Relaxed structures: In3AsSb2

In In3AsSb2, every As atom was replaced by N or P. Each began in the structure of In3AsSb2, and the atoms and the lattice relaxed within its symmetry.

In3NSb2 (Cm), unstable to distortion according to a learned potential, relaxed in PBEsol (VASP) (doubtful: the cells may differ in a second way, such as a distortion that only some of them made, so their differences needn't come from the stated change):
{"group": "Cm", "cell": {"a": 6.177, "b": 5.687, "c": 8.032, "beta": 96.29}, "sites": [["In", "2a", 0.0547, 0, 0.3857], ["In", "2a", 0.2388, 0, 0.7623], ["In", "2a", 0.4819, 0, 0.1205], ["N", "2a", 0.4138, 0, 0.377], ["Sb", "2a", 0.1443, 0.5, 0.5876], ["Sb", "2a", 0.4164, 0.5, 0.0169]]}

In3PSb2 (Cm), held on the lattice of In3AsSb2, relaxed in PBEsol (VASP):
{"group": "Cm", "cell": {"a": 6.536, "b": 5.692, "c": 8.399, "beta": 104.41}, "sites": [["In", "2a", 0.0529, 0.5, 0.1075], ["In", "2a", 0.2487, 0, 0.7511], ["In", "2a", 0.4482, 0.5, 0.3927], ["P", "2a", 0.3563, 0, 0.3532], ["Sb", "2a", 0.1486, 0.5, 0.644], ["Sb", "2a", 0.4954, 0.5, 0.0015]]}
